Relaxed structures: Sb2SeTe2

Sheets with different numbers of (0001) layers were taken from layered Sb2SeTe2, stacked as in the bulk. Indices refer to the conventional cell of the ordered crystal (R3m). Each sheet stands free in vacuum, and its atoms and in-plane lattice relaxed.

Sb2SeTe2 (R3m), relaxed in PBE+D3(BJ):
{"group": "R3m", "cell": {"a": 4.19, "c": 58.529}, "sites": [["Sb", "3a", 0, 0, 0.1985], ["Sb", "3a", 0, 0, 0.3048], ["Sb", "3a", 0, 0, 0.6985], ["Sb", "3a", 0, 0, 0.7968], ["Se", "3a", 0, 0, 0.0013], ["Se", "3a", 0, 0, 0.1048], ["Te", "3a", 0, 0, 0.3949], ["Te", "3a", 0, 0, 0.4973], ["Te", "3a", 0, 0, 0.6081], ["Te", "3a", 0, 0, 0.8951]]}

A sheet of Sb2SeTe2 (R3m), 2 layers, relaxed in PBE+D3(BJ):
10
Lattice="4.1763 0 0 -2.0881 3.6167 0 0 0 29.7984" pbc="T T F"
Te 0 0 6.465
Sb 2.088 1.206 8.218
Te 0 2.411 10.24
Sb 0 0 12.242
Se 2.088 1.206 13.729
Te 0 2.411 16.281
Sb 0 0 18.033
Se 2.088 1.206 19.811
Sb 0 2.411 21.593
Te 0 0 23.336

A sheet of Sb2SeTe2 (R3m), 3 layers, relaxed in PBE+D3(BJ):
15
Lattice="4.1801 0 0 -2.0901 3.6201 0 0 0 39.7464" pbc="T T F"
Te 0 0 6.471
Sb 2.09 1.207 8.22
Te 0 2.413 10.242
Sb 0 0 12.238
Se 2.09 1.207 13.726
Te 0 2.413 16.262
Sb 0 0 18.007
Se 2.09 1.207 19.788
Sb 0 2.413 21.56
Te 0 0 23.314
Te 2.09 1.207 26.021
Sb 0 2.413 27.79
Te 0 0 29.795
Sb 2.09 1.207 31.817
Se 0 2.413 33.268
